Computed properties of LaYAl2 (Fm-3m)

LaYAl2 was derived from LaYAl2 (P4/mmm) by relaxing it anew from a structure of space group Fm-3m.

Method
PBEsol: plane-wave DFT (GPAW), gave the structure
HSE06: hybrid DFT (VASP), at the PBEsol geometry
PET-OMat-S: machine-learned potential, relaxed for itself
r2SCAN: meta-GGA DFT (Quantum ESPRESSO), at the PBEsol geometry

Computing times, on virtual CPUs of a shared Intel Xeon server
Method | k-points | One run
PBEsol (GPAW) | 8×8×8 | 48 s on 2 CPUs
r2SCAN (Quantum ESPRESSO) | 8×8×8 | not given
MS0 (VASP) | 8×8×8 | not given
HSE06 (VASP) | 6×6×6 | not given
RPA@r2SCAN (VASP) | n/a | not given
PET-OMat-S | n/a | under 1 s on 1 CPU
One run is the wall time to compute the 4-atom cell from scratch, at fixed geometry with those k-points, plus any analysis of its bands, orbitals and charges, which differs between methods. HSE06 (VASP) takes its exact exchange from every second k-point along each axis. The RPA's time for a cell covers about twenty starts of its program, on the primitive cell and several k-meshes, which count as one run.

The Fermi velocity is from interpolated bands, which at times puts it 10 to 20% too low. HSE06 tends to make a metal's bands too wide and its moments too large, so a GGA is often nearer to measurement. The density of states is a broadened average over interpolated bands, and can be 20% or more from the value at the Fermi level itself.

Structure
The crystal is cubic (Fm-3m). Its primitive cell in fractional coordinates:
a, b, c = 5.174, 5.174, 5.174 Å; α, β, γ = 60°, 60°, 60°
Al 0.25 0.25 0.25
Al 0.75 0.75 0.75
Y 0.5 0.5 0.5
La 0 0 0

Stability
At 0 K, PET-OMat-S finds no imaginary vibration in a supercell of 32 atoms. In PBEsol another structure, of space group P4/mmm, lies 7 meV/atom lower. The RPA's numerical error is about 5 meV per atom in a crystal with a clear gap and 15 in one without, or at times three times that, so it doesn't resolve smaller differences. In RPA@r2SCAN (VASP), at the PBEsol geometry and so with some strain energy, this crystal's formation energy from the elements is −0.426 eV/atom, and another structure, of space group P4/mmm, lies 6 meV/atom lower.

Properties
Formation energy (eV/atom): PBEsol gives −0.390, PET-OMat-S gives −0.389
Volume per atom (Å³): PBEsol gives 24.48, PET-OMat-S gives 25.41
Bulk modulus (GPa): PET-OMat-S gives 56
Density of states at E_F (states/eV per atom): PBEsol gives 0.37, HSE06 gives 0.25, r2SCAN gives 0.30
Mean Fermi velocity (10⁵ m/s): PBEsol gives 5.3, HSE06 gives 6.7, r2SCAN gives 5.8

It has no band gap in PBEsol. It has none in HSE06 either. With 11×11×11 k-points in place of 8×8×8, PBEsol gives a mean Fermi velocity of 4.8 × 10⁵ m/s.